Crystal record: CdTiN2 (R-3m)

The starting structure is that of ScN (Fm-3m), with Sc replaced by equal parts of Cd and Ti in one ordered arrangement.

Structure relaxed by PBEsol in the program Quantum ESPRESSO. Also run on that structure: G0W0@PBE (VASP) and GLLB-SC (GPAW). Relaxed separately: the machine-learned potential PET-OMat-S.

Computing times, on virtual CPUs of a shared server
Method | k-points | One run
PBEsol (Quantum ESPRESSO) | 11×11×11 | 3.1 min on 4 CPUs
GLLB-SC (GPAW) | 11×11×11 | not given
HSEsol (VASP) | 6×6×6 | not given
G0W0@PBE (VASP) | 5×5×5 | not given
PET-OMat-S | n/a | under 1 s on 1 CPU
One run is the wall time to compute the 4-atom cell from scratch, at fixed geometry with those k-points, plus any analysis of its bands, orbitals and charges, which differs between methods.

A machine-learned potential finds that this structure, once disturbed, distorts and gains at least 10 meV per atom. The G0W0@PBE k-mesh misses a band edge, which was reached by a step of 0.21 eV along the PBEsol bands.

Property | Method and value
Band gap (eV) | PBEsol gives 0.80, G0W0@PBE gives 1.57, GLLB-SC gives 1.93
Formation energy (eV/atom) | PBEsol gives −0.696, PET-OMat-S gives −0.573
Volume per atom (Å³) | PBEsol gives 11.16, PET-OMat-S gives 11.59
Bulk modulus (GPa) | PET-OMat-S gives 184
Harmonic-mean electron mass (m_e) | PBEsol gives 1.186, GLLB-SC gives 1.207
Harmonic-mean hole mass (m_e) | PBEsol gives 0.31, GLLB-SC gives 0.41

In PBEsol the gap is indirect; the valence edge is mainly N p; the conduction edge is mainly Ti d.

At 0 K, PET-OMat-S finds it unstable, with imaginary vibration at the zone centre (down to 221i cm⁻¹).

The crystal is trigonal (R-3m). Its primitive cell in POSCAR format:
CdTiN2
1.0
-1.5498 -2.6843 0
-1.5498 2.6843 0
1.5498 -0.8948 -5.363
N Ti Cd
2 1 1
Direct
0.2334 0.4669 0.7003
0.7666 0.5331 0.2997
0.5 0 0.5
0 0 0

Ti has 6 N at 2.09 Å; Cd has 6 N at 2.41 Å.